Sc4As2BiSb (R-3m)

This crystal was modelled from Sc2AsSb (R-3m) by rearranging the As and Sb atoms into a pattern of space group P2/m, then making a 1 + 1 superlattice of Sb and Bi (0001) planes (on the ordered crystal's own axes).

How was it computed?
Structure relaxed by r2SCAN in the program VASP. Also run on that structure: the hybrid HSE06 (VASP). Relaxed separately: PBEsol (VASP) and the machine-learned potential PET-OMat-S.

Computing times, on virtual CPUs of a shared Intel Xeon server
Method | k-points | One run
r2SCAN (VASP) | 11×11×11 | 5.5 min on 16 CPUs
PBEsol (VASP) | 11×11×11 | 2.2 min on 8 CPUs
r2SCAN+rVV10 (VASP) | 11×11×11 | 19 min on 4 CPUs
HSE06 (VASP) | 10×10×10 | 5.8 h on 16 CPUs
PET-OMat-S | n/a | under 1 s on 1 CPU
One run is the wall time to compute the 8-atom cell from scratch, at fixed geometry with those k-points, plus any analysis of its bands, orbitals and charges, which differs between methods. HSE06 (VASP) takes its exact exchange from every second k-point along each axis.

HSE06 tends to make a metal's bands too wide and its moments too large, so a GGA is often nearer to measurement. The density of states is a broadened average over interpolated bands, and can be 20% or more from the value at the Fermi level itself.

Where are the atoms?
The crystal is trigonal (R-3m). Its primitive cell in extended XYZ format, in Å:
8
Lattice="4.009 0 0 -2.0045 3.4719 0 0 2.3146 13.3951" pbc="T T T"
Sc 2.004 3.472 4.916
Sc 0 4.629 11.504
Sc 2.004 1.157 1.891
Sc 0 2.315 8.479
As 0 2.315 3.384
As 2.004 3.472 10.011
Bi 0 0 0
Sb 2.004 1.157 6.698

What is known of its stability?
At 0 K, PET-OMat-S finds no imaginary vibration in a supercell of 32 atoms.

What does the calculation predict?
Method | Formation energy (eV/atom) | Volume per atom (Å³) | Bulk modulus (GPa) | Density of states within 0.4 eV of E_F (states/eV per atom)
r2SCAN | −1.280 | 23.31 | n/a | 0.20
HSE06 | n/a | n/a | n/a | 0.15
PBEsol | −1.119 | 22.45 | n/a | 0.27
PET-OMat-S | −1.064 | 23.41 | 71 | n/a

It has no band gap in r2SCAN, and the states at the Fermi level are mainly Sc d. It has none in HSE06 either.